Computed properties of ScPd2Zn (P4/mmm)

ScPd2Zn was derived from ScPd2Cu (P4/mmm) by replacing Cu by Zn.

How was it computed?
We optimised the atoms and lattice with plane-wave r2SCAN in our DFT code, keeping the symmetry. For comparison we relaxed it with the hybrid HSE06 (our DFT code).

Computing times, on virtual CPUs of a shared AMD EPYC server
Method | k-points | One run
r2SCAN (our DFT code) | 10×10×11 | 46 s on 1 CPU
MS2 (GPAW) | 10×10×11 | not given
HSE06 (our DFT code) | 8×8×9 | 30 s on 4 CPUs
One run is the wall time to compute the 4-atom cell from scratch, at fixed geometry with those k-points, plus any analysis of its bands, orbitals and charges, which differs between methods.

The plasma energy is the unscreened one, from the bands' slopes on the Fermi surface, which was sampled on a fine grid of its own, and not on the k-mesh. It is not the plasmon's energy, which is shifted by transitions between bands. Among metals that have been measured, Drude fits to optical data mostly come within 10% of such values for simple and noble metals. They are up to about 40% lower for transition metals and their compounds, and lower still for strongly correlated ones. The mean over directions is a root mean square, and can be far from the value in any one direction: here the values in the basal plane and along c differ by a factor of up to 1.7. The resistivity is only the part that phonons cause in a perfect, ordered crystal, by the Boltzmann equation with harmonic phonons and no thermal expansion. In tests, half of 74 compounds measured 1.1 to 2 times r2SCAN's value, or 1.2 to 2.1 times PBEsol's, in part from their defects. A quarter measured more, carbides often several times as much, and a few about a third less than was computed. The mean over directions is the inverse of the mean conductivity, and is near a polycrystal's value. HSE06 tends to make a metal's bands too wide and its moments too large, so a GGA is often nearer to measurement.

Where are the atoms?
The crystal is tetragonal (P4/mmm). Its primitive cell in fractional coordinates:
a, b, c = 4.114, 4.114, 3.717 Å; α, β, γ = 90°, 90°, 90°
Sc 0 0 0
Zn 0.5 0.5 0
Pd 0 0.5 0.5
Pd 0.5 0 0.5

What does the calculation predict?
Property | Method and value
Formation energy (eV/atom) | r2SCAN gives −0.742, HSE06 gives −0.857
Volume per atom (Å³) | r2SCAN gives 15.73, HSE06 gives 15.91
Resistivity from phonons at 300 K (mean over directions), in μΩ cm | r2SCAN gives 18.0
Drude plasma energy (mean over directions), in eV | r2SCAN gives 4.86

It has no band gap in r2SCAN. It has none in HSE06 either.

What is known of its stability?
At 0 K, r2SCAN finds no imaginary vibration in a supercell of 144 atoms.